Relaxed structures: WTi3O8

In WTi3O8, every Ti atom was replaced by Mo or Hf. Each began in the structure of WTi3O8, and the atoms and the lattice relaxed within its symmetry.

WTi3O8 (Cmmm), relaxed in RPBE (SIESTA):
{"group": "Cmmm", "cell": {"a": 6.634, "b": 6.762, "c": 5.961}, "sites": [["O", "4g", 0.1964, 0, 0], ["O", "4h", 0.2008, 0, 0.5], ["O", "8n", 0, 0.3018, 0.2567], ["Ti", "2b", 0, 0.5, 0], ["Ti", "4k", 0, 0, 0.2443], ["W", "2c", 0, 0.5, 0.5]]}

WMo3O8 (Cmmm), relaxed in PBEsol (VASP):
{"group": "Cmmm", "cell": {"a": 6.939, "b": 6.958, "c": 5.426}, "sites": [["Mo", "2b", 0, 0.5, 0], ["Mo", "4k", 0, 0, 0.2686], ["O", "4g", 0.2103, 0, 0], ["O", "4h", 0.2237, 0, 0.5], ["O", "8n", 0, 0.2837, 0.2541], ["W", "2c", 0, 0.5, 0.5]]}

WMo3O8 (Cmmm), relaxed in RPBE (SIESTA):
{"group": "Cmmm", "cell": {"a": 7.022, "b": 7.046, "c": 5.536}, "sites": [["Mo", "2b", 0, 0.5, 0], ["Mo", "4k", 0, 0, 0.2711], ["O", "4g", 0.2081, 0, 0], ["O", "4h", 0.2245, 0, 0.5], ["O", "8n", 0, 0.2855, 0.2556], ["W", "2c", 0, 0.5, 0.5]]}

WHf3O8 (Cmmm), relaxed in PBEsol (VASP):
{"group": "Cmmm", "cell": {"a": 6.761, "b": 6.84, "c": 6.279}, "sites": [["Hf", "2b", 0, 0.5, 0], ["Hf", "4k", 0, 0, 0.2506], ["O", "4g", 0.1957, 0, 0], ["O", "4h", 0.2034, 0, 0.5], ["O", "8n", 0, 0.3035, 0.2582], ["W", "2c", 0, 0.5, 0.5]]}

WHf3O8 (Cmmm), relaxed in RPBE (SIESTA):
{"group": "Cmmm", "cell": {"a": 6.864, "b": 6.945, "c": 6.402}, "sites": [["Hf", "2b", 0, 0.5, 0], ["Hf", "4k", 0, 0, 0.2507], ["O", "4g", 0.1947, 0, 0], ["O", "4h", 0.2035, 0, 0.5], ["O", "8n", 0, 0.3043, 0.2573], ["W", "2c", 0, 0.5, 0.5]]}

WHf3O8 (Cmmm), held on the lattice of WTi3O8, relaxed in PBEsol (VASP):
{"group": "Cmmm", "cell": {"a": 6.541, "b": 6.656, "c": 5.857}, "sites": [["Hf", "2b", 0, 0.5, 0], ["Hf", "4k", 0, 0, 0.2497], ["O", "4g", 0.2008, 0, 0], ["O", "4h", 0.2083, 0, 0.5], ["O", "8n", 0, 0.2965, 0.2603], ["W", "2c", 0, 0.5, 0.5]]}

WHf3O8 (Cmmm), held on the lattice of WTi3O8, relaxed in RPBE (SIESTA):
{"group": "Cmmm", "cell": {"a": 6.636, "b": 6.763, "c": 5.961}, "sites": [["Hf", "2b", 0, 0.5, 0], ["Hf", "4k", 0, 0, 0.25], ["O", "4g", 0.1999, 0, 0], ["O", "4h", 0.2084, 0, 0.5], ["O", "8n", 0, 0.297, 0.26], ["W", "2c", 0, 0.5, 0.5]]}
